Relaxed structures: IrRh6Co7

The amount of Ru in IrRh6Co7 was varied, by putting it in place of one Co atom (site 4 of 7) in cells of 42 and 14 atoms. In each cell the atoms and the lattice relaxed.

IrRh6Co7 (P3m1), spin-polarized, relaxed in r2SCAN (our DFT code):
{"group": "P3m1", "cell": {"a": 2.637, "c": 29.22}, "sites": [["Co", "1b", "1/3", "2/3", 0.0352], ["Co", "1b", "1/3", "2/3", 0.3216], ["Co", "1b", "1/3", "2/3", 0.7507], ["Co", "1c", "2/3", "1/3", 0.255], ["Co", "1c", "2/3", "1/3", 0.3865], ["Co", "1c", "2/3", "1/3", 0.5298], ["Co", "1c", "2/3", "1/3", 0.9705], ["Ir", "1b", "1/3", "2/3", 0.601], ["Rh", "1b", "1/3", "2/3", 0.1848], ["Rh", "1b", "1/3", "2/3", 0.4587], ["Rh", "1b", "1/3", "2/3", 0.8995], ["Rh", "1c", "2/3", "1/3", 0.1063], ["Rh", "1c", "2/3", "1/3", 0.6796], ["Rh", "1c", "2/3", "1/3", 0.8207]]}

IrRh6Co7 (P3m1), spin-polarized, relaxed in LDA (VASP):
{"group": "P3m1", "cell": {"a": 2.601, "c": 28.421}, "sites": [["Co", "1b", "1/3", "2/3", 0.0355], ["Co", "1b", "1/3", "2/3", 0.3207], ["Co", "1b", "1/3", "2/3", 0.7508], ["Co", "1c", "2/3", "1/3", 0.2555], ["Co", "1c", "2/3", "1/3", 0.3865], ["Co", "1c", "2/3", "1/3", 0.5294], ["Co", "1c", "2/3", "1/3", 0.9709], ["Ir", "1b", "1/3", "2/3", 0.6006], ["Rh", "1b", "1/3", "2/3", 0.1845], ["Rh", "1b", "1/3", "2/3", 0.4581], ["Rh", "1b", "1/3", "2/3", 0.8995], ["Rh", "1c", "2/3", "1/3", 0.1067], ["Rh", "1c", "2/3", "1/3", 0.6797], ["Rh", "1c", "2/3", "1/3", 0.8216]]}

Ru substituting for Co (site 4 of 7) in IrRh6Co7 (P3m1), 4.76% Ru, spin-polarized, relaxed in r2SCAN (our DFT code):
{"group": "P31m", "cell": {"a": 4.575, "c": 29.315}, "sites": [["Co", "1a", 0, 0, 0.2547], ["Co", "1a", 0, 0, 0.5314], ["Co", "1a", 0, 0, 0.97], ["Co", "2b", "1/3", "2/3", 0.2529], ["Co", "2b", "1/3", "2/3", 0.387], ["Co", "2b", "1/3", "2/3", 0.5315], ["Co", "2b", "1/3", "2/3", 0.9701], ["Co", "3c", 0, 0.6566, 0.3197], ["Co", "3c", 0, 0.6669, 0.7514], ["Co", "3c", 0, 0.6676, 0.0345], ["Ir", "3c", 0, 0.6666, 0.6022], ["Rh", "1a", 0, 0, 0.1056], ["Rh", "1a", 0, 0, 0.6803], ["Rh", "1a", 0, 0, 0.8211], ["Rh", "2b", "1/3", "2/3", 0.1052], ["Rh", "2b", "1/3", "2/3", 0.6805], ["Rh", "2b", "1/3", "2/3", 0.8211], ["Rh", "3c", 0, 0.6645, 0.4606], ["Rh", "3c", 0, 0.6666, 0.8993], ["Rh", "3c", 0, 0.6671, 0.1835], ["Ru", "1a", 0, 0, 0.3863]]}

Ru substituting for Co (site 4 of 7) in IrRh6Co7 (P3m1), 4.76% Ru, spin-polarized, relaxed in PBEsol (our DFT code):
{"group": "P31m", "cell": {"a": 4.538, "c": 28.921}, "sites": [["Co", "1a", 0, 0, 0.2548], ["Co", "1a", 0, 0, 0.5308], ["Co", "1a", 0, 0, 0.9702], ["Co", "2b", "1/3", "2/3", 0.2543], ["Co", "2b", "1/3", "2/3", 0.387], ["Co", "2b", "1/3", "2/3", 0.5309], ["Co", "2b", "1/3", "2/3", 0.9702], ["Co", "3c", 0, 0.6604, 0.3198], ["Co", "3c", 0, 0.6665, 0.7509], ["Co", "3c", 0, 0.6668, 0.0351], ["Ir", "3c", 0, 0.667, 0.6019], ["Rh", "1a", 0, 0, 0.1064], ["Rh", "1a", 0, 0, 0.68], ["Rh", "1a", 0, 0, 0.8215], ["Rh", "2b", "1/3", "2/3", 0.1064], ["Rh", "2b", "1/3", "2/3", 0.6798], ["Rh", "2b", "1/3", "2/3", 0.8215], ["Rh", "3c", 0, 0.6631, 0.4596], ["Rh", "3c", 0, 0.6667, 0.8989], ["Rh", "3c", 0, 0.6669, 0.1835], ["Ru", "1a", 0, 0, 0.3873]]}

Ru substituting for Co (site 4 of 7) in IrRh6Co7 (P3m1), 14.3% Ru, spin-polarized, relaxed in r2SCAN (our DFT code):
14
Lattice="2.6492 0 0 -1.3246 2.2942 0 0 0 29.3768" pbc="T T T"
Co 0 1.529 1.006
Rh 1.325 0.765 3.074
Rh 0 1.529 5.358
Co 1.325 0.765 7.419
Co 0 1.529 9.325
Ru 1.325 0.765 11.378
Rh 0 1.529 13.558
Co 1.325 0.765 15.649
Ir 0 1.529 17.717
Rh 1.325 0.765 20.017
Co 0 1.529 22.088
Rh 1.325 0.765 24.13
Rh 0 1.529 26.424
Co 1.325 0.765 28.493

Ru substituting for Co (site 4 of 7) in IrRh6Co7 (P3m1), 14.3% Ru, spin-polarized, relaxed in PBEsol (our DFT code):
14
Lattice="2.6321 0 0 -1.3161 2.2795 0 0 0 28.9488" pbc="T T T"
Co 0 1.52 0.998
Rh 1.316 0.76 3.05
Rh 0 1.52 5.272
Co 1.316 0.76 7.316
Co 0 1.52 9.195
Ru 1.316 0.76 11.203
Rh 0 1.52 13.368
Co 1.316 0.76 15.424
Ir 0 1.52 17.464
Rh 1.316 0.76 19.71
Co 0 1.52 21.758
Rh 1.316 0.76 23.791
Rh 0 1.52 26.02
Co 1.316 0.76 28.074

Ru substituting for Co (site 4 of 7) in IrRh6Co7 (P3m1), 14.3% Ru, spin-polarized, relaxed in LDA (VASP):
14
Lattice="2.6155 0 0 -1.3077 2.2651 0 0 0 28.5173" pbc="T T T"
Co 0 1.51 0.985
Rh 1.308 0.755 2.999
Rh 0 1.51 5.199
Co 1.308 0.755 7.205
Co 0 1.51 9.039
Ru 1.308 0.755 11.006
Rh 0 1.51 13.152
Co 1.308 0.755 15.183
Ir 0 1.51 17.196
Rh 1.308 0.755 19.432
Co 0 1.51 21.446
Rh 1.308 0.755 23.451
Rh 0 1.51 25.655
Co 1.308 0.755 27.673
